Relaxed structures: Al2B2P3As

In Al2B2P3As, every As atom was replaced by N or Sb. Each began in the structure of Al2B2P3As, and the atoms and the lattice relaxed within its symmetry.

Al2B2P3As (P3m1), relaxed in LDA (VASP):
{"group": "P3m1", "cell": {"a": 3.5, "c": 12.051}, "sites": [["Al", "1b", "1/3", "2/3", 0.9823], ["Al", "1c", "2/3", "1/3", 0.2749], ["As", "1b", "1/3", "2/3", 0.181], ["B", "1b", "1/3", "2/3", 0.5207], ["B", "1c", "2/3", "1/3", 0.7361], ["P", "1b", "1/3", "2/3", 0.6852], ["P", "1c", "2/3", "1/3", 0.4706], ["P", "1c", "2/3", "1/3", 0.8994]]}

Al2B2P3As (P3m1), relaxed in r2SCAN+SOC (our DFT code):
{"group": "P3m1", "cell": {"a": 3.546, "c": 12.1}, "sites": [["Al", "1b", "1/3", "2/3", 0.9829], ["Al", "1c", "2/3", "1/3", 0.2717], ["As", "1b", "1/3", "2/3", 0.1818], ["B", "1b", "1/3", "2/3", 0.5203], ["B", "1c", "2/3", "1/3", 0.7379], ["P", "1b", "1/3", "2/3", 0.6853], ["P", "1c", "2/3", "1/3", 0.4681], ["P", "1c", "2/3", "1/3", 0.902]]}

Al2B2P3N (P3m1), relaxed in r2SCAN (our DFT code):
{"group": "P3m1", "cell": {"a": 3.314, "c": 11.196}, "sites": [["Al", "1b", "1/3", "2/3", 0.0187], ["Al", "1c", "2/3", "1/3", 0.2363], ["B", "1b", "1/3", "2/3", 0.508], ["B", "1c", "2/3", "1/3", 0.7431], ["N", "1b", "1/3", "2/3", 0.1876], ["P", "1b", "1/3", "2/3", 0.6865], ["P", "1c", "2/3", "1/3", 0.4501], ["P", "1c", "2/3", "1/3", 0.9198]]}

Al2B2P3N (P3m1), relaxed in PBEsol (our DFT code):
{"group": "P3m1", "cell": {"a": 3.295, "c": 11.208}, "sites": [["Al", "1b", "1/3", "2/3", 0.0198], ["Al", "1c", "2/3", "1/3", 0.2372], ["B", "1b", "1/3", "2/3", 0.5082], ["B", "1c", "2/3", "1/3", 0.742], ["N", "1b", "1/3", "2/3", 0.1885], ["P", "1b", "1/3", "2/3", 0.6859], ["P", "1c", "2/3", "1/3", 0.451], ["P", "1c", "2/3", "1/3", 0.9175]]}

Al2B2P3N (P3m1), relaxed in LDA (VASP):
{"group": "P3m1", "cell": {"a": 3.277, "c": 11.153}, "sites": [["Al", "1b", "1/3", "2/3", 0.02], ["Al", "1c", "2/3", "1/3", 0.2372], ["B", "1b", "1/3", "2/3", 0.5081], ["B", "1c", "2/3", "1/3", 0.7421], ["N", "1b", "1/3", "2/3", 0.1884], ["P", "1b", "1/3", "2/3", 0.6859], ["P", "1c", "2/3", "1/3", 0.4509], ["P", "1c", "2/3", "1/3", 0.9175]]}

Al2B2P3N (P3m1), relaxed in r2SCAN+SOC (our DFT code):
{"group": "P3m1", "cell": {"a": 3.314, "c": 11.197}, "sites": [["Al", "1b", "1/3", "2/3", 0.0187], ["Al", "1c", "2/3", "1/3", 0.2363], ["B", "1b", "1/3", "2/3", 0.508], ["B", "1c", "2/3", "1/3", 0.7431], ["N", "1b", "1/3", "2/3", 0.1876], ["P", "1b", "1/3", "2/3", 0.6865], ["P", "1c", "2/3", "1/3", 0.4501], ["P", "1c", "2/3", "1/3", 0.9198]]}

Al2B2P3N (P3m1), relaxed in OFR2 (VASP):
{"group": "P3m1", "cell": {"a": 3.314, "c": 11.2}, "sites": [["Al", "1b", "1/3", "2/3", 0.0186], ["Al", "1c", "2/3", "1/3", 0.2366], ["B", "1b", "1/3", "2/3", 0.5079], ["B", "1c", "2/3", "1/3", 0.7429], ["N", "1b", "1/3", "2/3", 0.1881], ["P", "1b", "1/3", "2/3", 0.6863], ["P", "1c", "2/3", "1/3", 0.4499], ["P", "1c", "2/3", "1/3", 0.9197]]}

Al2B2P3Sb (P3m1), unstable to distortion according to a learned potential, relaxed in PBEsol (our DFT code):
{"group": "P3m1", "cell": {"a": 3.232, "c": 14.663}, "sites": [["Al", "1b", "1/3", "2/3", 0.9529], ["Al", "1c", "2/3", "1/3", 0.3375], ["B", "1b", "1/3", "2/3", 0.548], ["B", "1c", "2/3", "1/3", 0.7279], ["P", "1b", "1/3", "2/3", 0.6835], ["P", "1c", "2/3", "1/3", 0.5036], ["P", "1c", "2/3", "1/3", 0.8611], ["Sb", "1b", "1/3", "2/3", 0.1357]]}

Al2B2P3Sb (P3m1), unstable to distortion according to a learned potential, relaxed in LDA (VASP):
{"group": "P3m1", "cell": {"a": 3.22, "c": 14.608}, "sites": [["Al", "1b", "1/3", "2/3", 0.9524], ["Al", "1c", "2/3", "1/3", 0.3377], ["B", "1b", "1/3", "2/3", 0.5482], ["B", "1c", "2/3", "1/3", 0.728], ["P", "1b", "1/3", "2/3", 0.6836], ["P", "1c", "2/3", "1/3", 0.5039], ["P", "1c", "2/3", "1/3", 0.8611], ["Sb", "1b", "1/3", "2/3", 0.1352]]}

Al2B2P3Sb (P3m1), unstable to distortion according to a learned potential, relaxed in r2SCAN+SOC (our DFT code):
{"group": "P3m1", "cell": {"a": 3.273, "c": 15.146}, "sites": [["Al", "1b", "1/3", "2/3", 0.9428], ["Al", "1c", "2/3", "1/3", 0.3503], ["B", "1b", "1/3", "2/3", 0.5544], ["B", "1c", "2/3", "1/3", 0.7292], ["P", "1b", "1/3", "2/3", 0.6861], ["P", "1c", "2/3", "1/3", 0.5112], ["P", "1c", "2/3", "1/3", 0.8589], ["Sb", "1b", "1/3", "2/3", 0.1171]]}

Al2B2P3Sb (P3m1), unstable to distortion according to a learned potential, relaxed in OFR2 (VASP):
{"group": "P3m1", "cell": {"a": 3.262, "c": 14.88}, "sites": [["Al", "1b", "1/3", "2/3", 0.9479], ["Al", "1c", "2/3", "1/3", 0.3431], ["B", "1b", "1/3", "2/3", 0.5509], ["B", "1c", "2/3", "1/3", 0.729], ["P", "1b", "1/3", "2/3", 0.6851], ["P", "1c", "2/3", "1/3", 0.5068], ["P", "1c", "2/3", "1/3", 0.8612], ["Sb", "1b", "1/3", "2/3", 0.126]]}

Al2B2P3Sb (P3m1), held on the lattice of Al2B2P3As, relaxed in r2SCAN (our DFT code):
{"group": "P3m1", "cell": {"a": 3.546, "c": 12.099}, "sites": [["Al", "1b", "1/3", "2/3", 0.9667], ["Al", "1c", "2/3", "1/3", 0.2929], ["B", "1b", "1/3", "2/3", 0.5244], ["B", "1c", "2/3", "1/3", 0.732], ["P", "1b", "1/3", "2/3", 0.6852], ["P", "1c", "2/3", "1/3", 0.48], ["P", "1c", "2/3", "1/3", 0.8932], ["Sb", "1b", "1/3", "2/3", 0.1756]]}

Al2B2P3Sb (P3m1), held on the lattice of Al2B2P3As, relaxed in PBEsol (our DFT code):
{"group": "P3m1", "cell": {"a": 3.516, "c": 12.11}, "sites": [["Al", "1b", "1/3", "2/3", 0.9663], ["Al", "1c", "2/3", "1/3", 0.2959], ["B", "1b", "1/3", "2/3", 0.5248], ["B", "1c", "2/3", "1/3", 0.7303], ["P", "1b", "1/3", "2/3", 0.6852], ["P", "1c", "2/3", "1/3", 0.4828], ["P", "1c", "2/3", "1/3", 0.8906], ["Sb", "1b", "1/3", "2/3", 0.1743]]}

Al2B2P3Sb (P3m1), held on the lattice of Al2B2P3As, relaxed in LDA (VASP):
{"group": "P3m1", "cell": {"a": 3.5, "c": 12.051}, "sites": [["Al", "1b", "1/3", "2/3", 0.9662], ["Al", "1c", "2/3", "1/3", 0.296], ["B", "1b", "1/3", "2/3", 0.5248], ["B", "1c", "2/3", "1/3", 0.7304], ["P", "1b", "1/3", "2/3", 0.6852], ["P", "1c", "2/3", "1/3", 0.4828], ["P", "1c", "2/3", "1/3", 0.8905], ["Sb", "1b", "1/3", "2/3", 0.1741]]}

Al2B2P3Sb (P3m1), held on the lattice of Al2B2P3As, relaxed in r2SCAN+SOC (our DFT code):
{"group": "P3m1", "cell": {"a": 3.546, "c": 12.101}, "sites": [["Al", "1b", "1/3", "2/3", 0.9668], ["Al", "1c", "2/3", "1/3", 0.2927], ["B", "1b", "1/3", "2/3", 0.5244], ["B", "1c", "2/3", "1/3", 0.7321], ["P", "1b", "1/3", "2/3", 0.6852], ["P", "1c", "2/3", "1/3", 0.4799], ["P", "1c", "2/3", "1/3", 0.8932], ["Sb", "1b", "1/3", "2/3", 0.1756]]}

Al2B2P3Sb (P3m1), held on the lattice of Al2B2P3As, relaxed in OFR2 (VASP):
{"group": "P3m1", "cell": {"a": 3.541, "c": 12.091}, "sites": [["Al", "1b", "1/3", "2/3", 0.9662], ["Al", "1c", "2/3", "1/3", 0.2938], ["B", "1b", "1/3", "2/3", 0.5245], ["B", "1c", "2/3", "1/3", 0.7315], ["P", "1b", "1/3", "2/3", 0.6854], ["P", "1c", "2/3", "1/3", 0.4806], ["P", "1c", "2/3", "1/3", 0.893], ["Sb", "1b", "1/3", "2/3", 0.175]]}
